Relaxed structures: KLaO2

In KLaO2, every K atom was replaced by Rb, Ag, Cs or Au. Each began in the structure of KLaO2, and the atoms and the lattice relaxed within its symmetry.

RbLaO2 (P63/mmc), relaxed in PBEsol:
{"group": "P6_3/mmc", "cell": {"a": 3.706, "c": 12.952}, "sites": [["La", "2a", 0, 0, 0], ["O", "4f", "1/3", "2/3", 0.5911], ["Rb", "2c", "1/3", "2/3", 0.25]]}

RbLaO2 (P63/mmc), relaxed in r2SCAN+D4:
{"group": "P6_3/mmc", "cell": {"a": 3.725, "c": 13.051}, "sites": [["La", "2a", 0, 0, 0], ["O", "4f", "1/3", "2/3", 0.5916], ["Rb", "2c", "1/3", "2/3", 0.25]]}

AgLaO2 (P63/mmc), unstable to distortion according to a learned potential, relaxed in r2SCAN:
{"group": "P6_3/mmc", "cell": {"a": 3.689, "c": 10.889}, "sites": [["Ag", "2c", "1/3", "2/3", 0.25], ["La", "2a", 0, 0, 0], ["O", "4f", "1/3", "2/3", 0.607]]}

AgLaO2 (P63/mmc), unstable to distortion according to a learned potential, relaxed in r2SCAN+D4:
{"group": "P6_3/mmc", "cell": {"a": 3.678, "c": 10.816}, "sites": [["Ag", "2c", "1/3", "2/3", 0.25], ["La", "2a", 0, 0, 0], ["O", "4f", "1/3", "2/3", 0.6074]]}

CsLaO2 (P63/mmc), relaxed in r2SCAN:
{"group": "P6_3/mmc", "cell": {"a": 3.769, "c": 13.756}, "sites": [["Cs", "2c", "1/3", "2/3", 0.25], ["La", "2a", 0, 0, 0], ["O", "4f", "1/3", "2/3", 0.5856]]}

CsLaO2 (P63/mmc), relaxed in r2SCAN+D4:
{"group": "P6_3/mmc", "cell": {"a": 3.761, "c": 13.709}, "sites": [["Cs", "2c", "1/3", "2/3", 0.25], ["La", "2a", 0, 0, 0], ["O", "4f", "1/3", "2/3", 0.5859]]}

AuLaO2 (P63/mmc), unstable to distortion according to a learned potential, relaxed in r2SCAN:
{"group": "P6_3/mmc", "cell": {"a": 3.739, "c": 10.568}, "sites": [["Au", "2c", "1/3", "2/3", 0.25], ["La", "2a", 0, 0, 0], ["O", "4f", "1/3", "2/3", 0.6055]]}

AuLaO2 (P63/mmc), unstable to distortion according to a learned potential, relaxed in r2SCAN+D4:
{"group": "P6_3/mmc", "cell": {"a": 3.73, "c": 10.503}, "sites": [["Au", "2c", "1/3", "2/3", 0.25], ["La", "2a", 0, 0, 0], ["O", "4f", "1/3", "2/3", 0.6058]]}

RbLaO2 (P63/mmc), held on the lattice of KLaO2, relaxed in r2SCAN:
{"group": "P6_3/mmc", "cell": {"a": 3.706, "c": 12.555}, "sites": [["La", "2a", 0, 0, 0], ["O", "4f", "1/3", "2/3", 0.5936], ["Rb", "2c", "1/3", "2/3", 0.25]]}

RbLaO2 (P63/mmc), held on the lattice of KLaO2, relaxed in PBEsol:
{"group": "P6_3/mmc", "cell": {"a": 3.681, "c": 12.448}, "sites": [["La", "2a", 0, 0, 0], ["O", "4f", "1/3", "2/3", 0.5933], ["Rb", "2c", "1/3", "2/3", 0.25]]}

RbLaO2 (P63/mmc), held on the lattice of KLaO2, relaxed in r2SCAN+D4:
{"group": "P6_3/mmc", "cell": {"a": 3.699, "c": 12.503}, "sites": [["La", "2a", 0, 0, 0], ["O", "4f", "1/3", "2/3", 0.5938], ["Rb", "2c", "1/3", "2/3", 0.25]]}
